Relaxed structures: AgAl

In AgAl, every Ag atom was replaced by Ni or Cu. Each began in the structure of AgAl, and the atoms and the lattice relaxed within its symmetry.

AgAl (P-6m2), relaxed in PBEsol (VASP):
{"group": "P-6m2", "cell": {"a": 2.937, "c": 4.337}, "sites": [["Ag", "1d", "1/3", "2/3", 0.5], ["Al", "1a", 0, 0, 0]]}

AgAl (P-6m2), relaxed in r2SCAN (VASP):
{"group": "P-6m2", "cell": {"a": 2.939, "c": 4.384}, "sites": [["Ag", "1d", "1/3", "2/3", 0.5], ["Al", "1a", 0, 0, 0]]}

AgAl (P-6m2), relaxed in optB88-vdW (CP2K):
{"group": "P-6m2", "cell": {"a": 3.003, "c": 4.451}, "sites": [["Ag", "1d", "1/3", "2/3", 0.5], ["Al", "1a", 0, 0, 0]]}

CuAl (P-6m2), relaxed in PBEsol (VASP):
{"group": "P-6m2", "cell": {"a": 2.761, "c": 4.017}, "sites": [["Al", "1a", 0, 0, 0], ["Cu", "1d", "1/3", "2/3", 0.5]]}

CuAl (P-6m2), relaxed in optB88-vdW (CP2K):
{"group": "P-6m2", "cell": {"a": 2.819, "c": 4.062}, "sites": [["Al", "1a", 0, 0, 0], ["Cu", "1d", "1/3", "2/3", 0.5]]}

NiAl (P-6m2), held on the lattice of AgAl, spin-polarized, relaxed in PBEsol (VASP):
{"group": "P-6m2", "cell": {"a": 2.937, "c": 4.337}, "sites": [["Al", "1a", 0, 0, 0], ["Ni", "1d", "1/3", "2/3", 0.5]]}

NiAl (P-6m2), held on the lattice of AgAl, spin-polarized, relaxed in PBE (GPAW):
{"group": "P-6m2", "cell": {"a": 2.98, "c": 4.409}, "sites": [["Al", "1a", 0, 0, 0], ["Ni", "1d", "1/3", "2/3", 0.5]]}

NiAl (P-6m2), held on the lattice of AgAl, spin-polarized, relaxed in r2SCAN (VASP):
{"group": "P-6m2", "cell": {"a": 2.939, "c": 4.383}, "sites": [["Al", "1a", 0, 0, 0], ["Ni", "1d", "1/3", "2/3", 0.5]]}
